Relaxed structures: HfOsSi

In HfOsSi, every Os atom was replaced by Ru, Re or Ir. Each began in the structure of HfOsSi, and the atoms and the lattice relaxed within its symmetry.

HfOsSi (P-62m), unstable to distortion according to a learned potential, relaxed in LDA (VASP):
{"group": "P-62m", "cell": {"a": 6.552, "c": 3.679}, "sites": [["Hf", "3g", 0, 0.416, 0.5], ["Os", "3f", 0, 0.7528, 0], ["Si", "1b", 0, 0, 0.5], ["Si", "2c", "1/3", "2/3", 0]]}

HfReSi (P-62m), relaxed in r2SCAN (our DFT code):
{"group": "P-62m", "cell": {"a": 6.934, "c": 3.383}, "sites": [["Hf", "3g", 0, 0.4031, 0.5], ["Re", "3f", 0, 0.7445, 0], ["Si", "1b", 0, 0, 0.5], ["Si", "2c", "1/3", "2/3", 0]]}

HfReSi (P-62m), relaxed in PBEsol (our DFT code):
{"group": "P-62m", "cell": {"a": 6.907, "c": 3.367}, "sites": [["Hf", "3g", 0, 0.4034, 0.5], ["Re", "3f", 0, 0.7442, 0], ["Si", "1b", 0, 0, 0.5], ["Si", "2c", "1/3", "2/3", 0]]}

HfIrSi (P-62m), relaxed in LDA (VASP):
{"group": "P-62m", "cell": {"a": 6.368, "c": 3.902}, "sites": [["Hf", "3g", 0, 0.4256, 0.5], ["Ir", "3f", 0, 0.7516, 0], ["Si", "1b", 0, 0, 0.5], ["Si", "2c", "1/3", "2/3", 0]]}
